SnAsSe3 (R3m)

The starting structure is a calculated one, made by putting other elements into a structure from the Materials Project or the Crystallography Open Database and relaxing it with the learned potential PET-OMat.

We optimised the atoms and lattice with plane-wave r2SCAN+D3(BJ) in VASP, keeping the symmetry. We then ran the hybrid HSE06+D3(BJ) (VASP) on the result.

Computing times, on virtual CPUs of a shared Intel Xeon server
Method | k-points | One run
r2SCAN+D3(BJ) (VASP) | 11×11×11 | 89 s on 6 CPUs
r2SCAN (VASP) | 11×11×11 | 3.4 min on 2 CPUs
HSE06+D3(BJ) (VASP) | 10×10×10 | 43 min on 16 CPUs
One run is the wall time to compute the 5-atom cell from scratch, at fixed geometry with those k-points, plus any analysis of its bands, orbitals and charges, which differs between methods. HSE06+D3(BJ) (VASP) takes its exact exchange from every second k-point along each axis.

HSE06+D3(BJ) tends to make a metal's bands too wide and its moments too large, so a GGA is often nearer to measurement. The density of states is a broadened average over interpolated bands, and can be 20% or more from the value at the Fermi level itself. The k-mesh alone can make changes of about 3% in the density of states, so its trend here is hardly resolved.

data_SnAsSe3
_symmetry_space_group_name_H-M 'R3m'
_symmetry_Int_Tables_number 160
_cell_length_a 3.856
_cell_length_b 3.856
_cell_length_c 28.339
_cell_angle_alpha 90
_cell_angle_beta 90
_cell_angle_gamma 120
loop_
_atom_site_label
_atom_site_fract_x
_atom_site_fract_y
_atom_site_fract_z
As1 0 0 0.7906
Se1 0 0 0.6079
Se2 0 0 0.3965
Se3 0 0 0.1741
Sn1 0 0 0.996

Property | r2SCAN+D3(BJ) | HSE06+D3(BJ)
Formation energy (eV/atom) | −0.227 | n/a
Volume per atom (Å³) | 24.32 | n/a
Density of states at E_F (states/eV per atom) | 0.48 | 0.40

It has no band gap in r2SCAN+D3(BJ), and the states at the Fermi level are mainly Se p and Sn s. It has none in HSE06+D3(BJ) either.